Relaxed structures: HfZrO4

In HfZrO4, every O atom was replaced by S or Se. Each began in the structure of HfZrO4, and the atoms and the lattice relaxed within its symmetry.

HfZrS4 (P4/nbm), unstable to distortion according to a learned potential, relaxed in PBE (VASP):
{"group": "P4/nbm", "origin": 2, "cell": {"a": 6.326, "c": 6.182}, "sites": [["Hf", "2d", 0.25, 0.75, 0.5], ["S", "8m", 0.0404, 0.5404, 0.2385], ["Zr", "2a", 0.25, 0.25, 0]]}

HfZrSe4 (P4/nbm), unstable to distortion according to a learned potential, relaxed in PBE (VASP):
{"group": "P4/nbm", "origin": 2, "cell": {"a": 6.663, "c": 6.508}, "sites": [["Hf", "2d", 0.25, 0.75, 0.5], ["Se", "8m", 0.0389, 0.5389, 0.2391], ["Zr", "2a", 0.25, 0.25, 0]]}
